Computed properties of MoWIr2Co4 (Cm)

MoWIr2Co4 was modelled from WIrCo2 (Amm2) by making a 2 + 2 superlattice of W and Mo (100) planes ({0001} on the underlying hexagonal axes).

Structure relaxed by r2SCAN in the program VASP. Relaxed separately: PBEsol (VASP) and the machine-learned potential MACE-MPA-0.

Computing times, on virtual CPUs of a shared Intel Xeon server
Method | k-points | One run
r2SCAN (VASP) | 7×7×4 | 29 min on 16 CPUs
PBEsol (VASP) | 7×7×4 | 7.4 min on 16 CPUs
MACE-MPA-0 | n/a | under 1 s on 1 CPU
One run is the wall time to compute the 16-atom cell from scratch, at fixed geometry with those k-points, plus any analysis of its bands, orbitals and charges, which differs between methods.

r2SCAN tends to overstate a metal's moments. Bulk MoWIr2Co4 (2 + 2 superlattice) was computed with parallel spins. At its relaxed geometry under PBEsol, one antiparallel start ends within 15 meV per magnetic atom, so the true order is left open. That test may not hold for r2SCAN, which finds much larger moments.

Monoclinic, Cm (No. 8), with a = 9.094 Å, b = 5.299 Å, c = 8.439 Å, β = 90.0°
Co 2a (0.493, 0, 0.000), 2a (0.493, 0, 0.500), 2a (0.162, 0, 0.750), 2a (0.162, 0, 0.250), 4b (0.239, 0.244, 0.000), 4b (0.239, 0.244, 0.500)
Mo 2a (0.999, 0, 0.999), 2a (0.660, 0, 0.750)
W 2a (0.999, 0, 0.501), 2a (0.660, 0, 0.250)
Ir 4b (0.408, 0.245, 0.750), 4b (0.408, 0.245, 0.250)

Property | Method and value
Formation energy (eV/atom) | r2SCAN gives −0.077, PBEsol gives −0.182, MACE-MPA-0 gives −0.140
Spin moment per atom (μB) | r2SCAN gives 0.46, PBEsol gives 0.18
Volume per atom (Å³) | r2SCAN gives 12.71, PBEsol gives 12.35, MACE-MPA-0 gives 12.79
Bulk modulus (GPa) | MACE-MPA-0 gives 286

It has no band gap in r2SCAN.

At 0 K, MACE-MPA-0 finds no imaginary vibration in a supercell of 64 atoms.